Trigonal Hf2Nb3WN6 from first principles

The starting structure is that of NbN (P6_3/mmc), with 1/3 of the Nb replaced by Hf and 1/6 of the Nb replaced by W in one ordered arrangement.

How was it computed?
The geometry is from PBE (420 eV cutoff) under symmetry constraints. Values from the machine-learned potential PET-MAD-S 1.6 and r2SCAN follow a separate relaxation.

Computing times, on virtual CPUs of a shared Intel Xeon (Granite Rapids) server
Method | k-points | One run
PBE | 13×13×2 | 89 s on 2 CPUs
r2SCAN | 13×13×2 | 42 s on 2 CPUs
PET-MAD-S 1.6 | n/a | under 1 s on 1 CPU
One run is the wall time to compute the 12-atom cell from scratch, at fixed geometry with those k-points, plus any analysis of its bands, orbitals and charges, which differs between methods.

The density of states is a broadened average over interpolated bands, and can be 20% or more from the value at the Fermi level itself. The k-mesh alone can make changes of about 3% in the density of states, so its trend here is hardly resolved.

Where are the atoms?
The crystal is trigonal (P3m1). Its primitive cell in POSCAR format:
Hf2Nb3WN6
1.0
3.0107 0 0
-1.5053 2.6073 0
0 0 16.7672
N Nb Hf W
6 3 2 1
Direct
0 0 0.1649
0 0 0.0031
0 0 0.5012
0 0 0.337
0 0 0.8246
0 0 0.6682
0.3333 0.6667 0.0842
0.6667 0.3333 0.5823
0.3333 0.6667 0.4173
0.6667 0.3333 0.2506
0.6667 0.3333 0.9177
0.3333 0.6667 0.7489

What is known of its stability?
At 0 K, PET-MAD-S 1.6 finds a vibration that is very soft or unstable.

What does the calculation predict?
Formation energy (eV/atom): PBE gives −1.054, PET-MAD-S 1.6 gives −1.315, r2SCAN gives −1.241
Bulk modulus (GPa): PET-MAD-S 1.6 gives 261
Density of states within 0.4 eV of E_F (states/eV per atom): PBE gives 0.32, r2SCAN gives 0.29